Relaxed structures from a DFT study of interstitial Zn in Si3N4 (P31c)

They can include metastable forms and reference structures, such as a clean host or a free molecule. Learned potentials proposed many of the starting structures, and made any amorphous part.

A periodic cell (N48Si36Zn, charge -3, atomic moments summing to 0.5 μB), relaxed in r2SCAN:
85
Lattice="3.8763 -6.7139 5.6197 -7.7525 0 5.6197 -3.8763 -6.7139 -5.6197" pbc="T T T"
N -3.87 -6.688 -3.957
N -2.716 -8.877 -2.633
N -6.345 -6.693 -2.606
N -2.716 -4.497 -2.613
N -1.246 -6.439 -1.513
N -1.154 -2.504 -1.375
N -1.765 -11.136 -1.251
N -8.776 -6.453 -1.31
Si -2.665 -5.616 -1.266
N -5.581 -4.44 -1.293
N -5.047 -9.403 -1.238
Si -3.578 -8.444 -1.167
N -3.959 -6.769 -1.2
Si -5.559 -6.174 -1.166
Si -1.334 -9.974 -0.018
Si -6.256 -9.664 0.006
Si -8.045 -7.399 -0.038
Zn -0.247 -7.167 -0.039
Si -5.089 -3.33 -0.029
N -2.923 -4.65 0.128
Si -2.052 -3.085 0.059
N -2.653 -8.855 0.214
N -6.385 -6.836 0.177
Si 0 -4.376 0.51
N -1.181 -10.842 1.5
N -5.608 -9.079 1.529
N -8.76 -7.029 1.496
N -5.056 -4.142 1.516
Si 0.315 -11.701 1.611
Si -2.577 -7.865 1.648
Si -10.294 -7.791 1.641
Si -5.565 -7.348 1.619
N -3.941 -6.783 1.632
Si -3.609 -5.09 1.632
N -1.727 -2.286 1.627
N -1.137 -7.034 1.711
Si -1.617 -0.572 1.651
N -3.879 -11.23 2.461
N -7.759 -4.474 2.516
N 0.011 -4.511 2.474
Si -4.103 -12.906 2.792
Si -2.306 -10.591 2.785
Si -5.207 -10.178 2.804
Si -0.218 -6.269 2.846
Si -8.001 -6.174 2.791
Si -6.166 -3.855 2.794
Si 1.62 -3.828 2.834
Si -9.119 -3.425 2.788
Si -1.389 -3.447 2.845
N -6.461 -11.348 3.027
N -2.689 -8.929 3.001
N -6.35 -6.722 3.001
N 1.454 -6.712 3
N -2.614 -4.656 2.999
N -6.499 -2.157 3.003
N -5.414 -4.47 4.218
N -4.991 -9.385 4.338
Si -3.513 -8.481 4.443
N -3.786 -6.784 4.388
N -0.945 -6.401 4.413
Si -5.432 -6.196 4.398
Si 2.242 -6.143 4.439
Si -2.512 -5.645 4.445
Si -7.42 -1.636 4.382
Si -6.402 -12.315 4.455
N -7.728 -9.102 5.199
N 0.139 -9.011 5.333
N -3.966 -2.368 5.325
Si -6.193 -9.616 5.587
Si -0.141 -7.345 5.631
Si -5.495 -3.441 5.67
N -6.433 -1.897 5.75
N -2.53 -8.865 5.798
N -6.095 -6.752 5.807
N 1.467 -6.738 5.844
N -2.639 -4.65 5.839
N -6.463 -11.342 5.854
N -5.53 -9.047 7.109
N -0.975 -7.077 7.144
Si -2.498 -7.886 7.229
Si -5.446 -7.316 7.22
N -4.952 -4.103 7.241
N -3.795 -6.763 7.286
Si -3.519 -5.058 7.269
N -3.875 -6.664 10.04

A periodic cell (N48Si36Zn, charge -4), relaxed in r2SCAN:
85
Lattice="3.8763 -6.7139 5.6197 -7.7525 0 5.6197 -3.8763 -6.7139 -5.6197" pbc="T T T"
N -3.886 -6.731 -4.05
N -2.667 -8.877 -2.656
N -6.299 -6.717 -2.696
N -2.563 -4.734 -2.69
N -1.671 -11.167 -1.317
N -5.014 -9.415 -1.268
N -1.071 -6.471 -1.312
N -8.698 -6.336 -1.333
Si -5.518 -6.174 -1.271
N -5.559 -4.412 -1.321
Si -3.564 -8.457 -1.229
N -3.901 -6.781 -1.219
Si -2.619 -5.612 -1.231
N -1.336 -1.337 -0.365
Si -2.288 -2.83 -0.236
Si -1.344 -10.043 -0.061
Si -0.235 -7.307 -0.052
Si -7.978 -7.248 -0.053
Si -6.171 -9.627 -0.014
Zn -0.175 -4.118 -0.038
Si -5.208 -3.276 -0.022
N -2.881 -4.617 0.127
N -2.623 -8.852 0.169
N -6.323 -6.738 0.161
Si -1.645 -0.703 1.34
N -1.104 -10.781 1.506
N -5.558 -9.021 1.501
N -8.769 -6.997 1.49
N -1.04 -7.034 1.485
N -5.097 -4.149 1.49
Si 0.354 -11.768 1.589
Si -2.574 -7.856 1.594
Si -10.317 -7.826 1.567
Si -5.533 -7.284 1.598
N -3.899 -6.752 1.625
Si -3.621 -5.03 1.582
N -1.932 -2.416 1.633
N -3.849 -11.158 2.454
N -0.034 -4.491 2.486
N -7.758 -4.41 2.574
Si -4.037 -12.869 2.716
Si -2.268 -10.547 2.765
Si -5.2 -10.141 2.771
Si -0.235 -6.192 2.791
Si -8.028 -6.085 2.777
Si 1.58 -3.869 2.812
Si -6.172 -3.765 2.794
Si -1.442 -3.47 2.808
N -6.482 -11.261 2.947
N -2.665 -8.855 2.993
N -6.365 -6.684 2.982
N 1.394 -6.701 2.985
N -2.679 -4.67 2.985
N -6.259 -2.084 3.01
Si -9.099 -3.256 3.128
N -5.038 -9.341 4.317
N -1.101 -6.43 4.276
N -5.475 -4.41 4.296
Si -7.602 -1.697 4.33
Si -6.378 -12.271 4.362
Si -3.562 -8.438 4.432
N -3.906 -6.748 4.417
Si -5.521 -6.145 4.403
Si -2.608 -5.618 4.408
Si 2.268 -6.38 4.514
N -7.752 -8.98 5.249
N -0.071 -8.874 5.312
N -3.837 -2.23 5.286
Si -6.176 -9.624 5.63
Si -0.268 -7.174 5.615
Si -5.205 -3.246 5.57
N -6.427 -2.047 5.75
N -6.524 -11.302 5.773
N -2.661 -8.853 5.815
N -6.352 -6.74 5.79
N -2.697 -4.594 5.792
N 1.171 -6.33 5.945
N -1.115 -6.905 7.1
N -5.05 -4.106 7.11
N -5.629 -9.041 7.151
Si -5.524 -7.335 7.245
N -3.897 -6.741 7.185
Si -3.573 -5.041 7.234
Si -2.544 -7.851 7.25
N -3.756 -6.614 9.85

A periodic cell (N48Si36Zn, charge -3, atomic moments summing to 0.5 μB), relaxed in r2SCAN:
85
Lattice="3.8763 -6.7139 5.6197 -7.7525 0 5.6197 -3.8763 -6.7139 -5.6197" pbc="T T T"
N -3.872 -6.723 -4.045
N -2.669 -8.875 -2.652
N -6.292 -6.708 -2.692
N -2.591 -4.674 -2.669
N -1.677 -11.172 -1.316
N -5.01 -9.405 -1.261
N -1.072 -6.458 -1.324
N -8.704 -6.344 -1.335
Si -5.514 -6.163 -1.267
N -5.558 -4.407 -1.321
Si -3.56 -8.446 -1.225
N -3.894 -6.764 -1.221
Si -2.615 -5.599 -1.227
N -1.327 -1.364 -0.377
Si -1.35 -10.041 -0.064
Si -0.245 -7.308 -0.057
Si -7.968 -7.244 -0.06
Si -2.262 -2.835 -0.119
Si -6.171 -9.624 -0.015
Zn -0.173 -4.182 0.043
Si -5.203 -3.27 -0.031
N -2.856 -4.599 0.137
N -2.619 -8.843 0.166
N -6.319 -6.733 0.162
Si -1.638 -0.678 1.365
N -1.109 -10.78 1.501
N -5.558 -9.02 1.497
N -8.77 -7.009 1.482
N -1.042 -7.027 1.481
N -5.079 -4.116 1.502
Si 0.347 -11.752 1.583
Si -2.573 -7.851 1.593
Si -10.315 -7.834 1.571
Si -5.524 -7.287 1.592
N -3.895 -6.738 1.62
Si -3.613 -5.02 1.594
N -1.926 -2.397 1.663
N -3.851 -11.165 2.448
N -0.034 -4.491 2.483
N -7.753 -4.442 2.524
Si -4.037 -12.874 2.719
Si -2.272 -10.546 2.762
Si -5.198 -10.143 2.761
Si -0.238 -6.197 2.794
Si -8.01 -6.119 2.767
Si 1.581 -3.866 2.814
Si -6.183 -3.784 2.788
Si -1.434 -3.467 2.83
N -6.483 -11.262 2.948
N -2.665 -8.853 2.987
N -6.356 -6.689 2.979
N 1.392 -6.71 2.983
N -2.673 -4.665 2.996
Si -9.094 -3.311 2.988
N -6.4 -2.103 3.018
N -5.035 -9.337 4.301
N -1.097 -6.439 4.282
N -5.501 -4.41 4.299
Si -6.377 -12.267 4.363
Si -3.56 -8.437 4.424
N -3.906 -6.746 4.418
Si -5.518 -6.148 4.4
Si -2.602 -5.622 4.415
Si -7.588 -1.672 4.376
Si 2.258 -6.375 4.511
N -7.755 -8.979 5.24
N -0.039 -8.893 5.295
N -3.84 -2.228 5.275
Si -6.177 -9.62 5.596
Si -0.266 -7.195 5.617
Si -5.199 -3.248 5.57
N -6.518 -11.297 5.775
N -2.651 -8.847 5.81
N -6.365 -6.728 5.786
N -2.697 -4.592 5.794
N -6.447 -2.074 5.754
N 1.175 -6.35 5.946
N -5.604 -9.031 7.109
N -1.105 -6.957 7.119
N -5.053 -4.103 7.108
Si -2.57 -7.848 7.245
Si -5.533 -7.319 7.23
N -3.905 -6.729 7.186
Si -3.575 -5.031 7.234
N -3.763 -6.612 9.867

A periodic cell (N96Si72Zn, charge +2), relaxed in r2SCAN:
169
Lattice="0 13.4278 0 11.6288 6.7139 0 -3.8763 6.7139 -11.2395" pbc="T T T"
N -2.674 8.857 -11.023
N 1.25 11.315 -11.021
N -2.457 13.397 -11.023
N 5.297 13.403 -11.022
N 1.206 15.565 -11.023
N -2.629 18.03 -11.023
N 5.131 18.03 -11.023
N 1.423 20.118 -11.024
N 5.082 22.282 -11.021
N 2.713 9.333 -9.708
N -1.735 11.114 -9.712
N 2.85 13.127 -9.708
N -1.161 16.045 -9.708
N 6.616 16.088 -9.712
N 2.192 17.828 -9.709
N -1.03 19.84 -9.708
N 6.748 19.797 -9.713
N 6.067 24.539 -9.708
Si 1.322 12.308 -9.596
Si 6.121 12.844 -9.596
Si -1.629 12.852 -9.592
N 0 13.425 -9.597
N 7.749 13.431 -9.597
Si 0.312 15.129 -9.598
Si 8.068 15.127 -9.592
Si -2.56 19.022 -9.598
Si 5.19 19.02 -9.592
Si 2.248 19.563 -9.599
N 3.88 20.144 -9.597
Si 4.186 21.847 -9.596
N -0.006 8.956 -8.746
N 3.882 15.67 -8.745
N 7.753 22.373 -8.745
Si -0.222 7.269 -8.432
Si 1.569 9.607 -8.433
Si -1.357 9.988 -8.426
Si 3.659 13.981 -8.433
Si -2.306 16.317 -8.432
Si 5.451 16.324 -8.426
Si 2.529 16.701 -8.432
Si 7.534 20.688 -8.426
Si 6.402 23.412 -8.433
N -2.63 8.825 -8.211
N 1.205 11.293 -8.216
N -2.451 13.453 -8.211
N 5.301 13.453 -8.216
N 1.246 15.544 -8.213
N -2.667 18.006 -8.212
N 5.082 18.008 -8.211
N 1.421 20.164 -8.213
N 5.124 22.253 -8.216
N -1.028 7.024 -6.886
N 2.185 9.032 -6.9
N -1.164 10.814 -6.901
N 6.591 10.806 -6.9
N 2.853 13.734 -6.9
N -1.691 15.741 -6.886
N 6.07 15.744 -6.901
N 2.719 17.522 -6.887
N 6.723 20.442 -6.901
Si 2.252 7.303 -6.799
Si 0.312 11.726 -6.793
Si 8.056 11.728 -6.799
N 0.001 13.429 -6.783
N 7.752 13.428 -6.783
Si -1.627 14.004 -6.788
Si 6.122 14.009 -6.793
Si 1.321 14.542 -6.799
Si 9.064 14.55 -6.788
Si 4.192 18.446 -6.789
N 3.876 20.143 -6.783
Si 5.194 21.264 -6.792
N 0 17.905 -5.967
N 3.876 11.191 -5.926
N 7.752 17.905 -5.932
Si -0.205 6.159 -5.644
Si 2.524 10.157 -5.623
Si 5.447 10.536 -5.624
Si 3.657 12.878 -5.624
Si -1.354 16.887 -5.644
Si 6.401 16.87 -5.625
Si 1.559 17.241 -5.644
Si 9.324 17.251 -5.625
Si 7.533 19.592 -5.625
N 1.425 6.698 -5.406
N 5.086 8.847 -5.405
N 1.241 11.314 -5.405
N 8.993 11.314 -5.405
N 5.301 13.41 -5.405
N 1.211 15.56 -5.406
N 8.972 15.559 -5.398
N 5.111 18.021 -5.398
N 9.174 20.134 -5.398
N 2.714 9.327 -4.091
N 6.071 11.116 -4.091
N 2.843 13.129 -4.091
N 6.6 16.048 -4.092
N 9.937 17.834 -4.092
N 6.721 19.831 -4.092
N -1.082 2.744 -4.02
N 2.043 4.406 -4.021
Si 2.244 6.168 -3.985
N -0.961 6.282 -4.022
N 3.871 6.707 -3.973
Si 4.19 8.417 -3.986
Si 1.317 12.306 -3.985
Si 9.042 12.289 -3.984
Si 6.121 12.849 -3.986
N -0.004 13.436 -3.973
N 7.761 13.428 -3.973
Si 0.344 15.114 -3.985
Si 8.069 15.135 -3.981
Si 5.196 19.016 -3.982
Si 9.993 19.563 -3.981
N 7.729 8.944 -3.148
N 0.003 8.976 -3.147
N 3.896 15.652 -3.147
Si -0.228 7.326 -2.801
Si 7.518 7.252 -2.812
Si 1.582 9.625 -2.817
Si 9.274 9.567 -2.801
Si 6.378 9.986 -2.817
Si 3.668 13.96 -2.817
Si 5.466 16.314 -2.812
Si 2.583 16.678 -2.801
Si 10.273 16.719 -2.812
Zn -0.003 4.464 -2.652
N 1.39 6.7 -2.571
N 5.11 8.826 -2.593
N 1.212 11.304 -2.593
N 9.01 11.282 -2.571
N 5.306 13.442 -2.593
N 9.012 15.536 -2.602
N 1.23 15.592 -2.571
N 5.072 17.998 -2.602
N 9.174 20.18 -2.602
N 2.734 4.09 -1.281
N 6.721 7.018 -1.28
N 2.178 9.027 -1.285
N 9.926 9.016 -1.281
N 6.599 10.802 -1.286
N 2.851 13.744 -1.286
N 10.597 13.752 -1.281
N 6.068 15.74 -1.28
N 10.469 17.528 -1.28
Si 4.209 5.02 -1.165
N 3.872 6.715 -1.169
Si 2.25 7.3 -1.156
Si 9.995 7.274 -1.166
Si 5.192 7.838 -1.166
Si 0.315 11.727 -1.166
Si 8.059 11.728 -1.156
N 0.002 13.432 -1.169
N 7.754 13.425 -1.169
Si 6.121 14.006 -1.166
Si 1.319 14.544 -1.156
Si 9.054 14.563 -1.165
N 0 4.476 -0.518
N 3.876 11.191 -0.315
N 7.752 17.904 -0.317
Si 1.602 3.808 -0.007
Si 7.528 6.162 0
Si 10.249 10.137 -0.006
Si 2.525 10.155 0.001
Si 5.449 10.539 0
Si 3.655 12.878 0
Si 11.406 12.912 -0.008
Si 6.405 16.867 0
Si 9.324 17.256 0

A periodic cell (N96Si72Zn), relaxed in r2SCAN:
169
Lattice="0 13.4278 0 11.6288 6.7139 0 -3.8763 6.7139 -11.2395" pbc="T T T"
Si -2.284 10.527 -11.199
Si -1.352 16.873 -11.238
Si 6.381 16.855 -11.198
Si 1.567 17.248 -11.238
Si 7.53 19.615 -11.199
N -2.67 8.843 -11.024
N 1.245 11.312 -11.021
N -2.447 13.408 -11.024
N 5.298 13.407 -11.022
N 1.208 15.562 -11.02
N -2.633 18.028 -11.02
N 5.116 18.032 -11.024
N 1.424 20.121 -11.021
N 5.085 22.277 -11.021
N 2.718 9.336 -9.706
N -1.655 11.115 -9.691
N 2.849 13.119 -9.707
N -1.161 16.049 -9.71
N 6.577 16.017 -9.69
N 2.186 17.826 -9.71
N -1.027 19.836 -9.71
N 6.706 19.864 -9.691
N 6.06 24.542 -9.707
Si 1.317 12.304 -9.597
Si 6.12 12.848 -9.597
Si -1.623 12.852 -9.593
N 0.003 13.429 -9.592
N 7.752 13.423 -9.592
Si 0.311 15.13 -9.599
Si 8.065 15.121 -9.593
Si -2.558 19.02 -9.599
Si 5.186 19.024 -9.593
Si 2.245 19.56 -9.599
N 3.872 20.144 -9.592
Si 4.19 21.844 -9.597
N 0.005 8.95 -8.74
N 3.871 15.662 -8.74
N 7.751 22.386 -8.74
Si -0.22 7.263 -8.436
Si 1.576 9.606 -8.429
Si -1.341 9.984 -8.417
Si 3.654 13.974 -8.429
Si -2.304 16.32 -8.435
Si 5.44 16.31 -8.417
Si 2.523 16.7 -8.435
Si 7.528 20.703 -8.418
Si 6.398 23.417 -8.429
N -2.628 8.829 -8.214
N 1.21 11.293 -8.21
N 5.298 13.448 -8.21
N -2.457 13.452 -8.215
N 1.243 15.544 -8.216
N -2.665 18.007 -8.215
N 5.084 18.002 -8.214
N 1.421 20.16 -8.216
N 5.12 22.257 -8.21
N -1.029 7.016 -6.91
N 2.189 9.026 -6.898
N -1.155 10.805 -6.89
N 6.593 10.811 -6.899
N 2.845 13.732 -6.899
N -1.685 15.743 -6.91
N 6.058 15.739 -6.89
N 2.713 17.525 -6.911
N 6.725 20.453 -6.89
Si 2.244 7.292 -6.794
Si 0.316 11.727 -6.784
Si 8.067 11.725 -6.794
N 0 13.429 -6.784
N 7.753 13.427 -6.784
Si -1.631 14.008 -6.788
Si 6.121 14.004 -6.784
Si 9.07 14.55 -6.788
Si 1.316 14.551 -6.794
Si 4.189 18.439 -6.788
N 3.874 20.141 -6.784
Si 5.191 21.266 -6.784
N 3.876 11.19 -5.942
N 0 17.903 -5.883
N 7.752 17.903 -5.941
Si -0.232 6.177 -5.621
Si 2.529 10.153 -5.622
Si 5.447 10.541 -5.622
Si 3.651 12.874 -5.622
Si -1.358 16.853 -5.621
Si 6.404 16.87 -5.62
Si 1.589 17.253 -5.621
Si 9.321 17.253 -5.62
Si 7.531 19.588 -5.62
N 1.42 6.693 -5.408
N 5.086 8.855 -5.403
N 1.249 11.309 -5.403
N 8.998 11.311 -5.408
N 5.292 13.405 -5.404
N 1.21 15.565 -5.408
N 8.949 15.569 -5.409
N 5.132 18.035 -5.41
N 9.176 20.108 -5.41
N -1.096 6.51 -4.137
N 2.721 9.339 -4.087
N 6.056 11.115 -4.088
N 2.851 13.114 -4.087
N -1.214 15.938 -4.137
N 6.593 16.058 -4.084
N 2.31 17.835 -4.138
N 9.93 17.823 -4.084
N 6.734 19.83 -4.084
Si 2.279 6.148 -4
N 3.897 6.728 -3.98
Si 4.197 8.427 -3.976
Si 1.323 12.293 -3.976
Si 9.04 12.327 -4
Si 6.108 12.849 -3.976
N 0.002 13.402 -3.98
N 7.729 13.439 -3.98
Si 0.309 15.093 -4
Si 8.062 15.134 -3.98
Si 5.199 19.019 -3.98
Si 9.995 19.557 -3.98
N 7.749 8.95 -3.113
N -0.001 8.956 -3.113
N 3.88 15.664 -3.113
Si -0.222 7.263 -2.822
Si 7.533 7.263 -2.808
Si 1.574 9.6 -2.808
Si 9.325 9.604 -2.822
Si 6.404 9.991 -2.808
Si 3.65 13.979 -2.808
Si 5.448 16.321 -2.807
Si 2.525 16.703 -2.822
Si 10.275 16.7 -2.808
Zn 0 4.476 -2.578
N 1.459 6.792 -2.624
N 5.122 8.833 -2.588
N 1.212 11.288 -2.587
N 8.893 11.295 -2.623
N 5.293 13.447 -2.588
N 1.276 15.482 -2.623
N 8.997 15.538 -2.591
N 5.082 18.008 -2.591
N 9.178 20.165 -2.592
N 2.708 4.089 -1.27
N 6.726 7.018 -1.276
N 2.19 9.036 -1.272
N 9.939 9.038 -1.27
N 6.584 10.807 -1.272
N 2.853 13.727 -1.272
N 10.61 13.729 -1.27
N 6.064 15.744 -1.276
N 10.466 17.522 -1.276
Si 4.188 5.012 -1.167
N 3.879 6.714 -1.163
Si 2.257 7.306 -1.169
Si 9.999 7.294 -1.167
Si 5.197 7.837 -1.168
Si 0.311 11.722 -1.168
Si 8.048 11.729 -1.169
N -0.002 13.425 -1.163
N 7.75 13.43 -1.163
Si 6.119 14.01 -1.168
Si 1.323 14.534 -1.169
Si 9.07 14.549 -1.167
N 3.876 11.19 -0.308
N 7.752 17.904 -0.312
N -0.001 4.476 -0.162
Si 7.531 6.163 0
Si 3.659 12.876 0.001
Si 6.402 16.869 0
Si 9.323 17.251 0

A periodic cell (N96Si72Zn, charge -2), relaxed in r2SCAN:
169
Lattice="0 13.4278 0 11.6288 6.7139 0 -3.8763 6.7139 -11.2395" pbc="T T T"
Si -2.284 10.522 -11.214
Si -1.377 16.854 -11.237
Si 6.363 16.856 -11.223
Si 1.526 17.236 -11.219
Si -0.231 19.579 -11.225
Si 7.519 19.599 -11.218
Si 5.436 23.962 -11.236
N -2.687 8.833 -11.032
N 1.257 11.339 -11.013
N -2.46 13.403 -11.027
N 5.285 13.379 -11.011
N 1.185 15.551 -11.016
N -2.659 18.002 -11.007
N 5.106 18.058 -11.039
N 1.4 20.125 -11.012
N 5.079 22.275 -11.016
N 2.702 9.335 -9.714
N -1.695 11.107 -9.674
N 2.843 13.126 -9.707
N -1.181 16.029 -9.713
N 6.58 16.052 -9.681
N 2.158 17.829 -9.702
N -1.043 19.825 -9.692
N 6.707 19.855 -9.697
N 6.055 24.535 -9.702
Si 1.313 12.311 -9.592
Si -1.643 12.842 -9.593
Si 6.111 12.842 -9.596
N -0.015 13.419 -9.589
N 7.74 13.424 -9.583
Si 0.295 15.116 -9.6
Si 8.052 15.128 -9.599
Si -2.576 19.013 -9.595
Si 5.18 19.025 -9.596
Si 2.229 19.563 -9.598
N 3.859 20.143 -9.579
Si 4.175 21.844 -9.598
N 3.871 15.666 -8.751
N -0.01 8.947 -8.727
N 7.738 22.381 -8.745
Si -0.239 7.257 -8.42
Si 1.563 9.609 -8.432
Si -1.36 9.982 -8.409
Si 3.653 13.978 -8.435
Si -2.318 16.315 -8.439
Si 5.437 16.324 -8.414
Si 2.514 16.697 -8.446
Si 7.523 20.697 -8.419
Si 6.39 23.414 -8.424
N -2.638 8.817 -8.208
N 1.198 11.294 -8.209
N 5.294 13.449 -8.21
N -2.463 13.453 -8.211
N 1.237 15.536 -8.227
N -2.678 18.001 -8.212
N 5.073 18.013 -8.212
N 1.406 20.162 -8.211
N 5.107 22.258 -8.211
N -1.046 7.006 -6.889
N 2.194 9.035 -6.91
N -1.162 10.803 -6.882
N 6.59 10.811 -6.898
N 2.843 13.725 -6.912
N -1.69 15.746 -6.931
N 6.045 15.744 -6.885
N 2.709 17.526 -6.94
N 6.712 20.454 -6.894
Si 2.226 7.305 -6.793
Si 0.31 11.727 -6.776
Si 8.07 11.716 -6.777
N 0 13.432 -6.788
N 7.741 13.418 -6.784
Si -1.634 14.015 -6.777
Si 6.11 14.006 -6.781
Si 9.052 14.543 -6.776
Si 1.322 14.556 -6.796
Si 4.171 18.448 -6.778
N 3.856 20.152 -6.778
Si 5.179 21.272 -6.78
N 3.872 11.197 -5.96
N 0.015 17.89 -5.853
N 7.741 17.9 -5.941
Si -0.24 6.159 -5.597
Si 2.538 10.152 -5.627
Si 5.444 10.563 -5.614
Si 3.639 12.879 -5.619
Si -1.342 16.818 -5.601
Si 6.385 16.88 -5.611
Si 1.625 17.258 -5.61
Si 9.308 17.253 -5.615
Si 7.515 19.588 -5.614
N 1.387 6.755 -5.405
N 5.088 8.877 -5.412
N 1.246 11.285 -5.405
N 9.012 11.307 -5.399
N 5.272 13.416 -5.409
N 1.26 15.558 -5.413
N 8.928 15.57 -5.404
N 5.15 18.077 -5.419
N 9.166 20.078 -5.423
N 2.48 17.923 -4.269
N -1.22 15.76 -4.246
N -1.086 6.453 -4.089
N 2.735 9.355 -4.082
N 6.027 11.143 -4.086
N 2.84 13.101 -4.091
N 6.545 16.074 -4.074
N 9.912 17.806 -4.08
N 6.735 19.869 -4.083
Si 2.3 6.176 -4.038
N 3.909 6.788 -3.971
Si 4.237 8.47 -3.956
Si 1.325 12.266 -3.971
Si 9.001 12.323 -3.971
Si 6.076 12.878 -3.962
N -0.007 13.326 -4.01
N 7.699 13.473 -4.008
Si 0.314 15.021 -4.037
Si 8.017 15.154 -3.976
Si 5.195 19.053 -3.972
Si 9.983 19.547 -3.98
N -0.005 8.947 -3.119
N 7.854 9 -3.096
N 3.752 15.753 -3.092
Si -0.228 7.262 -2.817
Si 7.57 7.331 -2.818
Si 1.575 9.59 -2.811
Si 9.525 9.801 -2.795
Si 6.526 10.052 -2.801
Si 3.555 14.071 -2.809
Si 5.339 16.344 -2.818
Si 10.261 16.687 -2.812
Si 2.216 16.853 -2.803
N 8.555 11.356 -2.651
N 1.298 15.252 -2.657
Zn -0.027 4.196 -2.617
N 1.435 6.743 -2.627
N 5.194 8.87 -2.596
N 1.213 11.268 -2.574
N 5.236 13.518 -2.604
N 8.977 15.537 -2.593
N 5.096 18.049 -2.586
N 9.172 20.122 -2.584
N 6.74 7.041 -1.281
N 2.179 9.014 -1.277
N 10.586 13.721 -1.277
N 6.004 15.774 -1.28
N 10.46 17.488 -1.273
N 2.753 4.095 -1.203
Si 4.192 5.019 -1.167
N 3.887 6.73 -1.169
Si 2.253 7.277 -1.181
Si 9.975 7.278 -1.165
Si 5.212 7.857 -1.188
N 9.895 8.991 -1.207
N 6.522 10.822 -1.219
Si 0.294 11.698 -1.162
N 2.84 13.696 -1.241
Si 6.06 14.05 -1.173
Si 1.3 14.475 -1.159
Si 9.041 14.548 -1.169
Si 7.955 11.771 -1.137
N -0.035 13.377 -1.126
N 7.69 13.481 -1.124
N 3.841 11.178 -0.281
N 7.745 17.899 -0.309
N -0.006 4.47 -0.219
Si 7.519 6.163 -0.009
Si 6.383 16.879 -0.009
